Relaxed structures: MgSe

In MgSe, one Mg atom in 27 was replaced by Rh, Er or Re. All runs used one cell of 54 atoms, in which the atoms and the lattice relaxed.

Rh substituting for Mg in MgSe (F-43m), 1 in 27, spin-polarized, relaxed in PBEsol:
{"group": "F-43m", "cell": {"a": 17.787}, "sites": [["Mg", "16e", 0.1667, 0.1667, 0.6667], ["Mg", "16e", 0.1667, 0.1667, 0.3333], ["Mg", "24f", 0, 0, 0.3334], ["Mg", "48h", 0.0004, 0.166, 0.834], ["Rh", "4a", 0, 0, 0], ["Se", "4d", 0.25, 0.25, 0.75], ["Se", "16e", 0.0807, 0.0807, 0.0807], ["Se", "16e", 0.0834, 0.0834, 0.4166], ["Se", "24g", 0.083, 0.25, 0.25], ["Se", "48h", 0.0833, 0.0833, 0.7499]]}

Er substituting for Mg in MgSe (F-43m), 1 in 27, spin-polarized, relaxed in PBEsol:
{"group": "F-43m", "cell": {"a": 17.888}, "sites": [["Er", "4a", 0, 0, 0], ["Mg", "16e", 0.1665, 0.1665, 0.3335], ["Mg", "16e", 0.1667, 0.1667, 0.6667], ["Mg", "24f", 0, 0, 0.3335], ["Mg", "48h", 0.0005, 0.1685, 0.8315], ["Se", "4d", 0.25, 0.25, 0.75], ["Se", "16e", 0.0833, 0.0833, 0.4167], ["Se", "16e", 0.089, 0.089, 0.089], ["Se", "24g", 0.084, 0.25, 0.25], ["Se", "48h", 0.0834, 0.0834, 0.75]]}

Re substituting for Mg in MgSe (F-43m), 1 in 27, spin-polarized, relaxed in PBEsol:
{"group": "F-43m", "cell": {"a": 17.791}, "sites": [["Mg", "16e", 0.1666, 0.1666, 0.3334], ["Mg", "16e", 0.1667, 0.1667, 0.6667], ["Mg", "24f", 0, 0, 0.3335], ["Mg", "48h", 0.0007, 0.1663, 0.8337], ["Re", "4a", 0, 0, 0], ["Se", "4d", 0.25, 0.25, 0.75], ["Se", "16e", 0.079, 0.079, 0.079], ["Se", "16e", 0.0833, 0.0833, 0.4167], ["Se", "24g", 0.0832, 0.25, 0.25], ["Se", "48h", 0.0832, 0.0832, 0.7498]]}
